Cubic Mn4Al13Ge4 from first principles

The starting structure is that of Cr4Al13Si4 (F-43m), with Cr replaced by Mn, and Si replaced by Ge.

Method
VASP relaxed the atoms and the lattice in PBE, with PBE PAW potentials (Al, Mn_pv, Ge_d), a 520 eV cutoff, Gaussian smearing of 0.1 eV and 4×4×4 k-points along the computed cell's own vectors. The spins are collinear and spin–orbit coupling is left out, so no moment has an orbital part. An atom's moment is the part within a sphere round it, so the atoms' moments needn't add up to the cell's. In a test, a search of spin orders like the one below ended with antiparallel spins for three in four known antiferromagnets, and with parallel ones for seven in eight ferromagnets.

Computing times, on virtual CPUs of a shared Intel Xeon server
Method | k-points | Work | Runs | Total CPU time
PBE (VASP) | 4×4×4 | 1 cell of 21 atoms, relaxed | 4 | 93 min
A total includes any relaxation, mostly from another method's geometry, and further runs for band edges, spin states, other properties or references, whose cells and meshes can differ.

The PBE formation energy is against the pure elements, each relaxed by the same method, and has no fitted corrections. In a test on known compounds, such values lay typically 0.05 eV per atom from measured enthalpies, and over 0.18 in one case of ten. It doesn't show whether the crystal is stable against other compounds.

Results
Net spin moment of the 21-atom cell: PBE gives 1.30 μB
Formation energy: PBE gives −0.137 eV/atom
Volume: PBE gives 15.68 Å³ per atom

In PBE the state given has parallel spins, and no gap or one of under 0.1 eV. Its spins started with sizes of 4 μB on Mn. The crystal was first relaxed from a start with parallel spins, and two other patterns of signs were then tried at that geometry. The first state is the one given. The nearest other had no atom with a moment of 0.1 μB or more, with a net moment of 0.00 μB for this cell, and lay 5 meV per atom of Mn above it. So small a difference leaves the true order open. The relaxation kept the symmetry of the atoms and their starting spins. Any distortions of under 0.02 Å were then averaged out.

Structure
The crystal is cubic, F-43m (No. 216), with a = 10.961 Å. These and the sites are of the conventional cell, and the computed one has 21 atoms.

Element | Site | Position | Spin moment in PBE (μB)
Al | 4c | 1/4, 1/4, 1/4 | −0.01
Al | 24g | 0.0610, 1/4, 3/4 | −0.01
Al | 24f | 0, 0, 0.3132 | 0.00
Mn | 16e | 0.0964, 0.0964, 0.9036 | 0.40
Ge | 16e | 0.1225, 0.1225, 0.1225 | −0.01